Relaxed structures: Au2SnSb2

Films of Au2SnSb2 were cut with (0001), (11-20) or (10-11) faces. Each has the bulk's composition, and bare surfaces. Indices refer to the conventional cell of the ordered crystal (R-3m). The in-plane lattice was held at the bulk's, and all atoms relaxed.

Au2SnSb2 (R-3m), relaxed in r2SCAN+D3(BJ):
{"group": "R-3m", "cell": {"a": 4.127, "c": 24.006}, "sites": [["Au", "6c", 0, 0, 0.3967], ["Sb", "6c", 0, 0, 0.206], ["Sn", "3a", 0, 0, 0]]}

The (0001) surface of Au2SnSb2 (R-3m), 8.0 Å film, relaxed in r2SCAN:
5
Lattice="4.1498 0 0 -2.0749 3.5938 0 0 0 19.0193" pbc="T T F"
Sb 0 0 6.621
Au 0 2.396 7.825
Sn 2.075 1.198 9.51
Au 0 0 11.195
Sb 0 2.396 12.398

The (0001) surface of Au2SnSb2 (R-3m), 8.0 Å film, relaxed in PBEsol:
5
Lattice="4.1206 0 0 -2.0603 3.5685 0 0 0 19.0193" pbc="T T F"
Sb 0 0 6.63
Au 0 2.379 7.85
Sn 2.06 1.19 9.51
Au 0 0 11.169
Sb 0 2.379 12.389

The (11-20) surface of Au2SnSb2 (R-3m), 8.2 Å film, relaxed in r2SCAN:
20
Lattice="8.4239 0.0069 0 -2.0499 6.8891 0 0 0 19.1802" pbc="T T F"
Sb 2.294 1.781 6.537
Sn -1.025 3.445 6.52
Sb 4.08 5.115 6.537
Au 6.707 0.853 6.604
Au -0.333 6.043 6.604
Sb 4.536 1.502 8.391
Sb 1.838 5.394 8.391
Au 0.8 2.73 8.582
Au 5.574 4.166 8.582
Sn 0 0 8.659
Sn -1.025 3.445 10.521
Au 6.599 0.722 10.598
Au -0.225 6.174 10.598
Sb 2.863 1.95 10.789
Sb 3.511 4.946 10.789
Sb 5.105 1.67 12.643
Au 0.692 2.599 12.576
Au 5.682 4.297 12.576
Sb 1.269 5.226 12.643
Sn 0 0 12.661

The (11-20) surface of Au2SnSb2 (R-3m), 8.2 Å film, relaxed in PBEsol:
20
Lattice="8.3405 -0.0003 0 -2.0355 6.8406 0 0 0 19.1802" pbc="T T F"
Au 6.633 0.806 6.619
Sb 2.282 1.831 6.558
Sn -1.018 3.42 6.618
Sb 4.024 5.009 6.558
Au -0.328 6.034 6.619
Sb 4.543 1.492 8.395
Sb 1.762 5.348 8.395
Sn 0 0 8.652
Au 0.834 2.693 8.651
Au 5.471 4.148 8.651
Au 6.489 0.727 10.529
Sn -1.018 3.42 10.529
Au -0.184 6.113 10.529
Sb 2.78 1.928 10.786
Sb 3.525 4.912 10.786
Sn 0 0 12.562
Sb 5.041 1.589 12.623
Au 0.689 2.614 12.561
Au 5.616 4.227 12.561
Sb 1.264 5.252 12.623

The (10-11) surface of Au2SnSb2 (R-3m), 10.6 Å film, relaxed in r2SCAN:
15
Lattice="8.4239 0.0059 0 -1.025 4.0212 0 0 0 22.8599" pbc="T T F"
Au 5.609 3.571 6.704
Sb 2.47 0.629 7.133
Sn 7.426 1.893 7.884
Sb 3.549 3.046 8.349
Au 0.836 0.213 9.312
Au 5.623 1.433 9.939
Sb 1.498 2.523 10.879
Sn 6.371 3.765 11.43
Sb 3.844 0.98 11.981
Au -0.28 2.07 12.921
Au 4.507 3.29 13.548
Sb 1.794 0.457 14.511
Sn 6.34 1.616 14.976
Sb 2.873 2.874 15.727
Au 7.133 3.959 16.156

The (10-11) surface of Au2SnSb2 (R-3m), 10.6 Å film, relaxed in PBEsol:
15
Lattice="8.3405 -0.0003 0 -1.0177 3.9929 0 0 0 22.8599" pbc="T T F"
Au 5.578 3.548 6.773
Sb 2.419 0.617 7.245
Sn 7.489 1.909 7.815
Sb 3.573 3.037 8.451
Au 0.833 0.212 9.416
Au 5.634 1.436 9.869
Sb 1.432 2.491 10.948
Sn 6.305 3.733 11.43
Sb 3.856 0.983 11.912
Au -0.346 2.038 12.991
Au 4.455 3.262 13.444
Sb 1.715 0.437 14.409
Sn 6.139 1.565 15.045
Sb 2.868 2.857 15.615
Au 7.032 3.919 16.087

The (10-11) surface of Au2SnSb2 (R-3m), 10.6 Å film, relaxed in r2SCAN+D3(BJ):
15
Lattice="8.3485 -0.0018 0 -1.0194 3.9996 0 0 0 22.8599" pbc="T T F"
Au 5.545 3.543 6.692
Sb 2.434 0.62 7.148
Sn 7.383 1.882 7.854
Sb 3.522 3.027 8.375
Au 0.821 0.209 9.333
Au 5.586 1.424 9.919
Sb 1.472 2.505 10.895
Sn 6.311 3.738 11.43
Sb 3.82 0.974 11.965
Au -0.294 2.055 12.941
Au 4.471 3.269 13.527
Sb 1.77 0.451 14.485
Sn 6.257 1.595 15.006
Sb 2.858 2.858 15.712
Au 7.076 3.933 16.168
